Relaxed structures: ZrTaIr2Si2

One point defect at a time was put into ZrTaIr2Si2: Zr-on-Si antisite (next to 4 Ir, 2 Ta and 3 Zr); Si-on-Ir antisite (site 2 of 2). The perfect cell has 24 atoms. Its lattice was held, and the atoms relaxed.

A neutral Zr-on-Si antisite (next to 4 Ir, 2 Ta and 3 Zr) in ZrTaIr2Si2 (Pmn21), 24-atom cell, relaxed in PBEsol (VASP):
24
Lattice="-3.8541 6.439 0 -3.8541 -6.439 0 3.8541 0 7.3241" pbc="T T T"
Ir -1.927 -0.653 0.448
Ir -5.781 -0.622 0.463
Zr -1.927 -3.224 0.896
Si -1.927 3.344 0.885
Ta -3.664 1.386 1.31
Ta -0.19 1.386 1.31
Zr -3.929 -1.718 2.398
Zr 0.075 -1.718 2.398
Si -5.781 0.243 2.714
Si -1.927 0.107 2.821
Ir -1.927 2.577 3.204
Ir -1.927 -3.87 3.307
Ir -3.856 0.654 4.129
Ir 0.002 0.654 4.129
Si 0.023 -3.329 4.563
Si -0.023 3.11 4.563
Ta -1.927 -1.476 4.928
Ta -1.927 5.009 4.987
Zr -1.927 1.681 5.946
Zr 1.927 1.746 6.039
Si -3.85 -0.132 6.425
Si -0.004 -0.132 6.425
Ir -0.079 -2.511 6.799
Ir 0.079 3.928 6.799

A neutral Si-on-Ir antisite (site 2 of 2) in ZrTaIr2Si2 (Pmn21), 24-atom cell, relaxed in PBEsol (VASP):
24
Lattice="-3.8541 6.439 0 -3.8541 -6.439 0 3.8541 0 7.3241" pbc="T T T"
Ir -5.781 -0.709 0.451
Ir -1.927 -0.619 0.453
Si -1.927 -3.054 0.821
Si -1.927 3.301 0.908
Ta -3.756 -4.957 1.332
Ta -3.952 1.482 1.332
Zr -3.837 -1.772 2.357
Zr -0.017 -1.772 2.357
Si -5.781 0.089 2.746
Si -1.927 0.165 2.771
Si -1.927 -3.808 3.154
Ir -1.927 2.552 3.185
Ir -3.882 0.677 4.13
Ir 0.028 0.677 4.13
Si 0.048 -3.333 4.603
Si -0.048 3.106 4.603
Ta -1.927 -1.569 4.908
Ta -1.927 5.025 4.973
Zr -1.927 1.721 6.037
Zr 1.927 1.749 6.041
Si -3.838 -0.144 6.452
Si -0.016 -0.144 6.452
Ir -0.01 -2.55 6.845
Ir 0.01 3.889 6.845
